Magnetic moments of V3Al2B (P4132)

The starting structure is that of Nb3Al2C (P4132), with Nb replaced by V, and C replaced by B.

VASP relaxed the atoms and the lattice in PBE, with PBE PAW potentials (B, Al, V_pv), a 520 eV cutoff, Gaussian smearing of 0.1 eV and 4×4×4 k-points along the computed cell's own vectors. The spins are collinear and spin–orbit coupling is left out, so no moment has an orbital part. An atom's moment is the part within a sphere round it, so the atoms' moments needn't add up to the cell's.

Computing times, on virtual CPUs of a shared Intel Xeon server
Method | k-points | Work | Runs | Total CPU time
PBE (VASP) | 4×4×4 | 1 cell of 24 atoms, relaxed | 6 | 2.6 h
A total includes any relaxation, mostly from another method's geometry, and further runs for band edges, spin states, other properties or references, whose cells and meshes can differ.

The PBE formation energy is against the pure elements, each relaxed by the same method, and has no fitted corrections. In a test on known compounds, such values lay typically 0.05 eV per atom from measured enthalpies, and over 0.18 in one case of ten. It doesn't show whether the crystal is stable against other compounds.

Property | Method and value
Net spin moment of the 24-atom cell | PBE gives 0.00 μB
Formation energy | PBE gives −0.316 eV/atom
Volume | PBE gives 12.90 Å³ per atom

In PBE the state given has no atom with a moment of 0.1 μB or more, and no gap or one of under 0.1 eV. Its spins started with sizes of 2.5 μB on V. The crystal was first relaxed from a start with parallel spins, and two other patterns of signs were then tried at that geometry. Both ended with much the same moments as the first. An order that wasn't tried may lie lower. The relaxation kept the symmetry of the atoms and their starting spins. Any distortions of under 0.02 Å were then averaged out.

The crystal is cubic (P4132). Its 24-atom cell in fractional coordinates:
a, b, c = 6.764, 6.764, 6.764 Å; α, β, γ = 90°, 90°, 90°
B 0.875 0.125 0.625
B 0.625 0.875 0.125
B 0.125 0.625 0.875
B 0.375 0.375 0.375
Al 0.1867 0.8133 0.3133
Al 0.3133 0.1867 0.8133
Al 0.8133 0.3133 0.1867
Al 0.6867 0.6867 0.6867
Al 0.5633 0.4367 0.9367
Al 0.4367 0.9367 0.5633
Al 0.9367 0.5633 0.4367
Al 0.0633 0.0633 0.0633
V 0.7966 0.9534 0.375
V 0.7034 0.0466 0.875
V 0.2034 0.4534 0.125
V 0.2966 0.5466 0.625
V 0.9534 0.375 0.7966
V 0.0466 0.875 0.7034
V 0.4534 0.125 0.2034
V 0.5466 0.625 0.2966
V 0.375 0.7966 0.9534
V 0.875 0.7034 0.0466
V 0.125 0.2034 0.4534
V 0.625 0.2966 0.5466

Spin moments in μB, in the same order of atoms:
PBE: 0.00 0.00 0.00 0.00 0.00 0.00 0.00 0.00 0.00 0.00 0.00 0.00 0.00 0.00 0.00 0.00 0.00 0.00 0.00 0.00 0.00 0.00 0.00 0.00